Relaxed structures: Sr2VNbO6

In Sr2VNbO6, one Sr atom in 6 was replaced by Ba, La or Lu. All runs used one cell of 30 atoms, in which the atoms and the lattice relaxed.

Sr2VNbO6 (C2/m), spin-polarized, relaxed in PBEsol:
{"group": "C2/m", "cell": {"a": 9.599, "b": 5.541, "c": 5.542, "beta": 125.26}, "sites": [["Nb", "2a", 0, 0, 0], ["O", "4i", 0.2463, 0.5, 0.7554], ["O", "8j", 0.0046, 0.2538, 0.2584], ["Sr", "4i", 0.25, 0, 0.75], ["V", "2d", 0, 0.5, 0.5]]}

Sr2VNbO6 (C2/m), spin-polarized, relaxed in r2SCAN (doubtful):
{"group": "C2/m", "cell": {"a": 9.679, "b": 5.578, "c": 5.617, "beta": 125.23}, "sites": [["Nb", "2a", 0, 0, 0], ["O", "4i", 0.2491, 0, 0.287], ["O", "8j", 0.0198, 0.2506, 0.7696], ["Sr", "4i", 0.2495, 0, 0.7497], ["V", "2d", 0, 0.5, 0.5]]}

Ba substituting for Sr in Sr2VNbO6 (C2/m), 1 in 6, spin-polarized, relaxed in PBEsol:
{"group": "Imm2", "cell": {"a": 5.56, "b": 16.675, "c": 7.863}, "sites": [["Ba", "2b", 0, 0.5, 0.7501], ["Nb", "2a", 0, 0, 0.9976], ["Nb", "4d", 0, 0.3325, 0.0012], ["O", "2a", 0, 0, 0.2527], ["O", "2a", 0, 0, 0.746], ["O", "4d", 0, 0.3317, 0.7467], ["O", "4d", 0, 0.3318, 0.254], ["O", "8e", 0.2448, 0.0832, 0.5037], ["O", "8e", 0.2461, 0.2514, 0.5003], ["O", "8e", 0.248, 0.4146, 0.496], ["Sr", "2b", 0, 0.5, 0.2494], ["Sr", "4d", 0, 0.1667, 0.7499], ["Sr", "4d", 0, 0.1667, 0.2504], ["V", "2a", 0, 0, 0.5019], ["V", "4d", 0, 0.3328, 0.4991]]}

Ba substituting for Sr in Sr2VNbO6 (C2/m), 1 in 6, spin-polarized, relaxed in r2SCAN (doubtful):
{"group": "Imm2", "cell": {"a": 5.613, "b": 16.897, "c": 7.937}, "sites": [["Ba", "2b", 0, 0.5, 0.7506], ["Nb", "2a", 0, 0, 0.9964], ["Nb", "4d", 0, 0.3322, 0.0018], ["O", "2a", 0, 0, 0.2495], ["O", "2a", 0, 0, 0.7468], ["O", "4d", 0, 0.3314, 0.7511], ["O", "4d", 0, 0.3319, 0.2507], ["O", "8e", 0.2482, 0.0838, 0.9947], ["O", "8e", 0.2483, 0.0851, 0.5038], ["O", "8e", 0.25, 0.2509, 0.5013], ["Sr", "2b", 0, 0.5, 0.2461], ["Sr", "4d", 0, 0.1667, 0.7507], ["Sr", "4d", 0, 0.1679, 0.2514], ["V", "2a", 0, 0, 0.5006], ["V", "4d", 0, 0.3333, 0.4998]]}

La substituting for Sr in Sr2VNbO6 (C2/m), 1 in 6, spin-polarized, relaxed in PBEsol:
30
Lattice="-3.242 0 4.5345 6.3684 0 4.5605 -4.8052 8.3191 -0.013" pbc="T T T"
Sr -3.209 5.536 1.137
O -0.692 4.131 1.225
O -0.657 1.369 1.293
V -1.62 2.77 2.271
O 2.19 1.341 3.299
O -2.537 1.398 3.306
O -2.537 4.158 3.292
O -2.615 6.978 3.286
La -0.024 0 3.41
Sr -0.025 5.526 3.391
O 4.625 0 3.595
O -0.173 2.747 3.576
O -4.978 5.572 3.563
Nb -3.236 5.534 4.541
Nb 1.569 2.785 4.554
O -1.472 0 5.45
O 3.301 2.747 5.524
O -1.505 5.572 5.511
Sr 3.142 0 5.695
Sr -1.646 2.783 5.685
O 0.859 1.365 5.77
O 0.871 4.189 5.773
O -3.946 6.954 5.757
O 0.906 6.951 5.84
V -0.058 0 6.809
V -0.056 5.549 6.819
O -0.974 4.161 7.839
Sr 1.538 2.793 7.938
O -0.973 6.921 7.853
Nb 3.112 0 9.081

La substituting for Sr in Sr2VNbO6 (C2/m), 1 in 6, spin-polarized, relaxed in r2SCAN (doubtful):
30
Lattice="-3.2922 0 4.5945 6.4019 0 4.5742 -4.847 8.4195 0.0102" pbc="T T T"
Sr -3.244 5.616 1.176
O -0.587 1.352 1.321
V -1.652 2.803 2.303
O -2.626 1.404 3.329
O 2.124 1.374 3.324
O -2.647 4.242 3.336
O 2.2 4.178 3.326
O -2.724 7.045 3.334
La -0.023 0 3.426
Sr -0.043 5.586 3.417
O 4.649 0 3.668
O -0.224 2.785 3.676
O -5.071 5.634 3.686
Nb 1.558 2.819 4.594
Nb -3.289 5.601 4.605
O -1.476 0 5.419
O 3.323 2.781 5.499
O -1.524 5.638 5.509
Sr 3.132 0 5.728
O 0.897 1.414 5.831
Sr -1.689 2.803 5.76
O 0.896 4.224 5.843
O -3.95 7.006 5.841
O -3.951 4.196 5.854
O 0.968 7.068 5.905
V -0.078 0 6.873
V -0.097 5.616 6.888
O -1.072 7.015 7.913
Sr 1.512 2.833 8.001
Nb 3.097 0 9.149

Lu substituting for Sr in Sr2VNbO6 (C2/m), 1 in 6, spin-polarized, relaxed in PBEsol:
30
Lattice="-3.2247 0 4.5128 6.3361 0 4.5398 -4.7804 8.3363 -0.0135" pbc="T T T"
Sr -3.195 5.608 1.131
O -0.517 1.274 1.473
V -1.607 2.772 2.267
O 1.964 1.271 3.242
O -2.534 4.248 3.201
O -2.817 7.065 3.228
Lu 0.06 0 3.283
O -2.654 1.455 3.303
Sr -0.014 5.46 3.355
O -0.221 2.796 3.637
O -5.001 5.54 3.623
O 4.554 0 3.688
Nb 1.552 2.778 4.536
Nb -3.229 5.558 4.522
O -1.274 0 5.129
O 3.33 2.692 5.412
O -1.45 5.644 5.399
Sr 3.092 0 5.706
Sr -1.639 2.728 5.657
O -3.833 4.087 5.704
O 0.948 4.249 5.718
O 0.899 1.429 5.847
O -3.881 6.907 5.833
O 1.039 7.062 6
V -0.065 0 6.769
V -0.051 5.564 6.793
O -0.978 4.088 7.728
O -1.098 6.882 7.829
Sr 1.541 2.876 7.881
Nb 3.105 0 9.032

Lu substituting for Sr in Sr2VNbO6 (C2/m), 1 in 6, spin-polarized, relaxed in r2SCAN:
30
Lattice="-3.2605 0 4.5532 6.3679 0 4.5529 -4.8142 8.4187 0.0001" pbc="T T T"
Sr -3.219 5.664 1.155
O -0.486 1.272 1.474
V -1.628 2.794 2.286
O -2.589 4.318 3.241
Lu 0.059 0 3.293
O 1.942 1.293 3.284
O -2.693 1.464 3.329
O -2.873 7.126 3.284
Sr -0.027 5.51 3.38
O 4.603 0 3.72
O -0.245 2.833 3.679
O -5.059 5.586 3.679
Nb 1.544 2.8 4.563
Nb -3.27 5.619 4.563
O -1.296 0 5.13
O 3.334 2.721 5.426
O -1.48 5.698 5.426
Sr 3.088 0 5.72
Sr -1.665 2.755 5.709
O -3.867 4.131 5.752
O 0.947 4.288 5.752
O 0.907 1.474 5.877
O -3.907 6.945 5.877
O 1.068 7.147 6.027
V -0.075 0 6.816
V -0.075 5.625 6.839
O -1.035 4.1 7.794
Sr 1.527 2.908 7.934
O -1.14 6.955 7.882
Nb 3.114 0 9.086
